Relaxed structures: Mg2LaNi

The amount of Pd in Mg2LaNi was varied, by putting it in place of one Ni atom in cells of 24 and 16 atoms. In each cell the atoms and the lattice relaxed.

Pd substituting for Ni in Mg2LaNi (Cmcm), 16.7% Pd, relaxed in r2SCAN (VASP):
{"group": "Amm2", "cell": {"a": 8.311, "b": 12.722, "c": 10.2}, "sites": [["La", "2a", 0, 0, 0.7667], ["La", "2b", 0.5, 0, 0.8923], ["La", "4d", 0, 0.1711, 0.2788], ["La", "4e", 0.5, 0.1676, 0.391], ["Mg", "4c", 0.1954, 0, 0.4866], ["Mg", "4c", 0.3078, 0, 0.1795], ["Mg", "8f", 0.1972, 0.1673, 0.9909], ["Mg", "8f", 0.3062, 0.1657, 0.6763], ["Ni", "2b", 0.5, 0, 0.6096], ["Ni", "4d", 0, 0.1669, 0.5556], ["Ni", "4e", 0.5, 0.1672, 0.1108], ["Pd", "2a", 0, 0, 0.0579]]}

Pd substituting for Ni in Mg2LaNi (Cmcm), 16.7% Pd, relaxed in PBEsol (VASP):
{"group": "Amm2", "cell": {"a": 8.327, "b": 12.423, "c": 10.128}, "sites": [["La", "2a", 0, 0, 0.7653], ["La", "2b", 0.5, 0, 0.8957], ["La", "4d", 0, 0.1716, 0.2757], ["La", "4e", 0.5, 0.1671, 0.3941], ["Mg", "4c", 0.1947, 0, 0.4846], ["Mg", "4c", 0.3072, 0, 0.1815], ["Mg", "8f", 0.1974, 0.1678, 0.9883], ["Mg", "8f", 0.3065, 0.1656, 0.6791], ["Ni", "2b", 0.5, 0, 0.606], ["Ni", "4d", 0, 0.1668, 0.5593], ["Ni", "4e", 0.5, 0.167, 0.1072], ["Pd", "2a", 0, 0, 0.0589]]}

Pd substituting for Ni in Mg2LaNi (Cmcm), 25% Pd, relaxed in r2SCAN (VASP):
16
Lattice="-2.1658 5.108 0 6.4292 5.08 0 -4.2975 0.014 -8.2536" pbc="T T T"
Mg -4.323 1.604 -7.837
Mg -2.146 6.716 -7.807
Pd -2.156 2.273 -6.19
La -4.376 4.465 -6.19
La 0.005 4.575 -6.19
Ni 0.002 7.353 -6.19
Mg -2.146 6.716 -4.573
Mg 2.106 6.684 -4.544
Mg 2.127 3.488 -3.657
Mg -2.154 3.52 -3.646
Ni -0.017 2.853 -2.063
La 4.294 5.66 -2.08
Ni 2.114 7.947 -2.064
La -0.004 5.674 -2.047
Mg 2.143 3.506 -0.48
Mg 4.259 8.582 -0.47

Pd substituting for Ni in Mg2LaNi (Cmcm), 25% Pd, relaxed in PBEsol (VASP):
16
Lattice="-2.0993 5.0726 0 6.2703 5.0611 0 -4.1848 0.0058 -8.2843" pbc="T T T"
Mg -4.218 1.57 -7.865
Mg -2.068 6.631 -7.835
Pd -2.096 2.267 -6.213
La -4.256 4.418 -6.213
La 0.038 4.495 -6.213
Ni 0.005 7.359 -6.213
Mg -2.068 6.631 -4.591
Mg 2.053 6.631 -4.561
Mg -2.086 3.52 -3.67
Mg 2.075 3.503 -3.663
Ni -0.007 2.789 -2.069
La 4.183 5.677 -2.096
Ni 2.078 7.856 -2.073
La -0.002 5.683 -2.046
Mg 2.099 3.514 -0.472
Mg 4.16 8.57 -0.479
